Relaxed structures: SrZn2AlSi

One point defect at a time was put into SrZn2AlSi: Al vacancy; Si vacancy; Sr vacancy. The perfect cell has 25 atoms. Its lattice was held, and the atoms relaxed.

SrZn2AlSi (I4mm), relaxed in r2SCAN+SOC (our DFT code):
{"group": "I4mm", "cell": {"a": 4.29, "c": 10.767}, "sites": [["Al", "2a", 0, 0, 0.6196], ["Si", "2a", 0, 0, 0.3857], ["Sr", "2a", 0, 0, 0.9994], ["Zn", "4b", 0, 0.5, 0.255]]}

SrZn2AlSi (I4mm), relaxed in LDA (SIESTA):
{"group": "I4mm", "cell": {"a": 4.169, "c": 10.59}, "sites": [["Al", "2a", 0, 0, 0.6195], ["Si", "2a", 0, 0, 0.3849], ["Sr", "2a", 0, 0, 0.0004], ["Zn", "4b", 0, 0.5, 0.2549]]}

A neutral Al vacancy in SrZn2AlSi (I4mm), 25-atom cell, relaxed in r2SCAN (our DFT code):
{"group": "I4", "cell": {"a": 9.593, "c": 10.769}, "sites": [["Al", "8c", 0.1036, 0.6955, 0.919], ["Si", "2a", 0, 0, 0.1772], ["Si", "8c", 0.0982, 0.701, 0.6849], ["Sr", "2a", 0, 0, 0.807], ["Sr", "8c", 0.098, 0.7091, 0.3007], ["Zn", "4b", 0, 0.5, 0.0569], ["Zn", "8c", 0.0975, 0.2016, 0.0527], ["Zn", "8c", 0.0979, 0.194, 0.5566]]}

A neutral Al vacancy in SrZn2AlSi (I4mm), 25-atom cell, relaxed in PBEsol (our DFT code):
{"group": "I4", "cell": {"a": 9.491, "c": 10.702}, "sites": [["Al", "8c", 0.1053, 0.6958, 0.9198], ["Si", "2a", 0, 0, 0.1833], ["Si", "8c", 0.0989, 0.7017, 0.6843], ["Sr", "2a", 0, 0, 0.8074], ["Sr", "8c", 0.0984, 0.7063, 0.2995], ["Zn", "4b", 0, 0.5, 0.0576], ["Zn", "8c", 0.0944, 0.1882, 0.5537], ["Zn", "8c", 0.0965, 0.2006, 0.0547]]}

A neutral Al vacancy in SrZn2AlSi (I4mm), 25-atom cell, relaxed in r2SCAN+SOC (our DFT code):
{"group": "I4", "cell": {"a": 9.593, "c": 10.767}, "sites": [["Al", "8c", 0.1037, 0.6955, 0.919], ["Si", "2a", 0, 0, 0.1773], ["Si", "8c", 0.0983, 0.701, 0.6848], ["Sr", "2a", 0, 0, 0.8069], ["Sr", "8c", 0.098, 0.709, 0.3007], ["Zn", "4b", 0, 0.5, 0.0569], ["Zn", "8c", 0.0975, 0.2015, 0.0528], ["Zn", "8c", 0.0978, 0.1939, 0.5566]]}

A neutral Al vacancy in SrZn2AlSi (I4mm), 25-atom cell, relaxed in LDA (SIESTA):
{"group": "I4", "cell": {"a": 9.322, "c": 10.59}, "sites": [["Al", "8c", 0.1067, 0.6966, 0.9204], ["Si", "2a", 0, 0, 0.1889], ["Si", "8c", 0.1, 0.7018, 0.6831], ["Sr", "2a", 0, 0, 0.8074], ["Sr", "8c", 0.0985, 0.7044, 0.301], ["Zn", "4b", 0, 0.5, 0.0564], ["Zn", "8c", 0.0923, 0.1858, 0.5518], ["Zn", "8c", 0.0942, 0.1981, 0.0549]]}

A neutral Si vacancy in SrZn2AlSi (I4mm), 25-atom cell, relaxed in r2SCAN (our DFT code):
{"group": "I4", "cell": {"a": 9.593, "c": 10.769}, "sites": [["Al", "2a", 0, 0, 0.0124], ["Al", "8c", 0.1022, 0.6997, 0.5241], ["Si", "8c", 0.0988, 0.7009, 0.289], ["Sr", "2a", 0, 0, 0.4074], ["Sr", "8c", 0.0986, 0.7009, 0.896], ["Zn", "4b", 0, 0.5, 0.156], ["Zn", "8c", 0.0976, 0.1932, 0.1556], ["Zn", "8c", 0.106, 0.2139, 0.6493]]}

A neutral Si vacancy in SrZn2AlSi (I4mm), 25-atom cell, relaxed in PBEsol (our DFT code):
{"group": "I4", "cell": {"a": 9.491, "c": 10.702}, "sites": [["Al", "2a", 0, 0, 0.0029], ["Al", "8c", 0.1032, 0.7023, 0.5231], ["Si", "8c", 0.1049, 0.7, 0.285], ["Sr", "2a", 0, 0, 0.4012], ["Sr", "8c", 0.0987, 0.6959, 0.8987], ["Zn", "4b", 0, 0.5, 0.1551], ["Zn", "8c", 0.0946, 0.1932, 0.1534], ["Zn", "8c", 0.095, 0.1934, 0.6581]]}

A neutral Si vacancy in SrZn2AlSi (I4mm), 25-atom cell, relaxed in r2SCAN+SOC (our DFT code):
{"group": "I4", "cell": {"a": 9.593, "c": 10.767}, "sites": [["Al", "2a", 0, 0, 0.0125], ["Al", "8c", 0.1021, 0.6997, 0.5241], ["Si", "8c", 0.0989, 0.7008, 0.2889], ["Sr", "2a", 0, 0, 0.4073], ["Sr", "8c", 0.0986, 0.7009, 0.896], ["Zn", "4b", 0, 0.5, 0.156], ["Zn", "8c", 0.0975, 0.1932, 0.1556], ["Zn", "8c", 0.106, 0.2138, 0.6494]]}

A neutral Si vacancy in SrZn2AlSi (I4mm), 25-atom cell, relaxed in LDA (SIESTA):
{"group": "I4", "cell": {"a": 9.322, "c": 10.59}, "sites": [["Al", "2a", 0, 0, 0.9945], ["Al", "8c", 0.1047, 0.7038, 0.5247], ["Si", "8c", 0.1071, 0.7004, 0.2834], ["Sr", "2a", 0, 0, 0.4007], ["Sr", "8c", 0.099, 0.6933, 0.9], ["Zn", "4b", 0, 0.5, 0.1543], ["Zn", "8c", 0.0904, 0.1872, 0.6617], ["Zn", "8c", 0.0909, 0.1903, 0.151]]}

A neutral Sr vacancy in SrZn2AlSi (I4mm), 25-atom cell, relaxed in r2SCAN (our DFT code):
{"group": "I4", "cell": {"a": 9.593, "c": 10.769}, "sites": [["Al", "2a", 0, 0, 0.6181], ["Al", "8c", 0.0954, 0.7138, 0.116], ["Si", "2a", 0, 0, 0.3856], ["Si", "8c", 0.0977, 0.7019, 0.8846], ["Sr", "8c", 0.099, 0.6983, 0.4993], ["Zn", "4b", 0, 0.5, 0.2528], ["Zn", "8c", 0.1001, 0.1982, 0.7564], ["Zn", "8c", 0.1014, 0.2023, 0.2598]]}

A neutral Sr vacancy in SrZn2AlSi (I4mm), 25-atom cell, relaxed in PBEsol (our DFT code):
{"group": "I4", "cell": {"a": 9.491, "c": 10.702}, "sites": [["Al", "2a", 0, 0, 0.6186], ["Al", "8c", 0.0949, 0.7147, 0.1158], ["Si", "2a", 0, 0, 0.386], ["Si", "8c", 0.097, 0.7023, 0.8842], ["Sr", "8c", 0.0988, 0.6984, 0.4996], ["Zn", "4b", 0, 0.5, 0.2526], ["Zn", "8c", 0.1012, 0.1999, 0.7553], ["Zn", "8c", 0.1015, 0.2025, 0.2611]]}

A neutral Sr vacancy in SrZn2AlSi (I4mm), 25-atom cell, relaxed in r2SCAN+SOC (our DFT code):
{"group": "I4", "cell": {"a": 9.593, "c": 10.767}, "sites": [["Al", "2a", 0, 0, 0.6181], ["Al", "8c", 0.0954, 0.7138, 0.116], ["Si", "2a", 0, 0, 0.3856], ["Si", "8c", 0.0977, 0.7019, 0.8846], ["Sr", "8c", 0.099, 0.6983, 0.4994], ["Zn", "4b", 0, 0.5, 0.2529], ["Zn", "8c", 0.1001, 0.1983, 0.7564], ["Zn", "8c", 0.1013, 0.2023, 0.2598]]}

A neutral Sr vacancy in SrZn2AlSi (I4mm), 25-atom cell, relaxed in LDA (SIESTA):
{"group": "I4", "cell": {"a": 9.322, "c": 10.59}, "sites": [["Al", "2a", 0, 0, 0.62], ["Al", "8c", 0.0943, 0.7144, 0.1163], ["Si", "2a", 0, 0, 0.3858], ["Si", "8c", 0.0959, 0.7027, 0.8841], ["Sr", "8c", 0.0989, 0.6989, 0.5008], ["Zn", "4b", 0, 0.5, 0.2522], ["Zn", "8c", 0.1024, 0.2036, 0.2611], ["Zn", "8c", 0.1028, 0.2019, 0.7536]]}
